Triclinic In6N2P2SbAs from first principles

In6N2P2SbAs was modelled from Al3NPSb (Cm; itself made from AlP by substitution) by replacing 50% of the Sb by As in an ordered pattern, then replacing Al by In.

Structure relaxed by r2SCAN in our DFT code. Relaxed separately: the hybrid HSE06 (our DFT code) and PBEsol (our DFT code).

Computing times, on virtual CPUs of a shared AMD EPYC server
Method | k-points | One run
r2SCAN (our DFT code) | 5×6×6 | 2.4 min on 2 CPUs
PBEsol (our DFT code) | 5×6×6 | 3.2 min on 1 CPU
r2SCAN+SOC (our DFT code) | 5×6×6 | 3.1 min on 6 CPUs
r2SCAN-L (VASP) | 5×6×6 | not given
HSE12s (VASP) | 3×3×3 | not given
HSE06 (our DFT code) | 5×6×6 | 2.5 min on 8 CPUs
One run is the wall time to compute the 12-atom cell from scratch, at fixed geometry with those k-points, plus any analysis of its bands, orbitals and charges, which differs between methods.

The formation energy's elemental references include orthorhombic P. The hardness isn't simulated, but is estimated as 0.151 times the shear modulus, by Teter's empirical rule. In tests on known covalent crystals, that was typically within 20% of the measured hardness, and at times 50% off. It leaves out the hardening of real samples by alloying, dopants and other defects. HSE06 tends to make a metal's bands too wide and its moments too large, so a GGA is often nearer to measurement. The density of states is a broadened average over interpolated bands, and can be 20% or more from the value at the Fermi level itself.

The crystal is triclinic (P1). Its primitive cell in extended XYZ format, in Å:
12
Lattice="-2.4184 4.044 5.1413 2.4194 4.0457 -5.1421 -6.7554 -2.0233 -0.0482" pbc="T T T"
N -0.652 2.018 1.243
N -7.351 4.046 1.222
In 2.149 4.036 -4.891
In -0.176 4.053 0.248
In -2.682 6.06 1.838
In -2.783 2.024 1.701
In -3.799 3.975 -2.118
In -6.181 4.12 3.046
P -1.204 4.05 -2.11
P -3.626 4.036 3.022
As -4.351 2.026 -0.458
Sb -4.322 6.068 -0.419

Property | r2SCAN | HSE06 | PBEsol
Formation energy (eV/atom) | −0.126 | −0.039 | 0.007
Volume per atom (Å³) | 23.49 | 23.36 | 23.18
Bulk modulus (GPa) | n/a | n/a | 72
Vickers hardness estimate (GPa) | n/a | n/a | 4.5
Density of states within 0.4 eV of E_F (states/eV per atom) | 0.06 | 0.04 | 0.09

It has no band gap in r2SCAN. It has none in HSE06 either.

At 0 K, r2SCAN finds no imaginary vibration at the zone centre.